Crystal record: BaPdAsO6 (P312)

BaPdAsO6 was derived from BaPdSbO6 (P312) by replacing Sb by As.

r2SCAN: meta-GGA DFT (our DFT code), gave the structure
HSE06: hybrid DFT (our DFT code), relaxed for itself
PBEsol: plane-wave DFT (our DFT code), relaxed for itself
SevenNet-0: machine-learned potential, relaxed for itself

Computing times, on virtual CPUs of a shared AMD EPYC server
Method | k-points | One run
r2SCAN (our DFT code) | 7×7×5 | 51 s on 1 CPU
PBEsol (our DFT code) | 7×7×5 | 26 s on 1 CPU
r2SCAN+rVV10 (our DFT code) | 7×7×5 | 29 s on 1 CPU
rMS-RPBEl (VASP) | 7×7×5 | not given
HSE06 (our DFT code) | 7×7×5 | 86 s on 4 CPUs
SevenNet-0 | n/a | under 1 s on 1 CPU
One run is the wall time to compute the 9-atom cell from scratch, at fixed geometry with those k-points, plus any analysis of its bands, orbitals and charges, which differs between methods.

HSE06 tends to make a metal's bands too wide and its moments too large, so a GGA is often nearer to measurement. The density of states is a broadened average over interpolated bands, and can be 20% or more from the value at the Fermi level itself.

Property | r2SCAN | HSE06 | PBEsol | SevenNet-0
Formation energy (eV/atom) | −1.431 | −1.214 | −1.395 | −1.347
Volume per atom (Å³) | 14.37 | 14.22 | 14.21 | 15.10
Bulk modulus (GPa) | n/a | 109 | 104 | 89
Density of states at E_F (states/eV per atom) | 0.59 | 0.44 | 0.63 | n/a
Shear modulus (GPa) | n/a | n/a | 41 | 32
Debye temperature from elasticity (K) | n/a | n/a | 380 | 338
Highest phonon at Γ (cm⁻¹) | 683 | 705 | 663 | 609

It has no band gap in r2SCAN, and the states at the Fermi level are mainly O p and Pd d. It has none in HSE06 either.

At 0 K, r2SCAN finds no imaginary vibration at the zone centre.

data_BaPdAsO6
_symmetry_space_group_name_H-M 'P312'
_symmetry_Int_Tables_number 149
_cell_length_a 5.058
_cell_length_b 5.058
_cell_length_c 5.836
_cell_angle_alpha 90
_cell_angle_beta 90
_cell_angle_gamma 120
loop_
_atom_site_label
_atom_site_fract_x
_atom_site_fract_y
_atom_site_fract_z
O1 0.6288 0.0204 0.3178
Pd1 0.3333 0.6667 0.5
As1 0.6667 0.3333 0.5
Ba1 0 0 0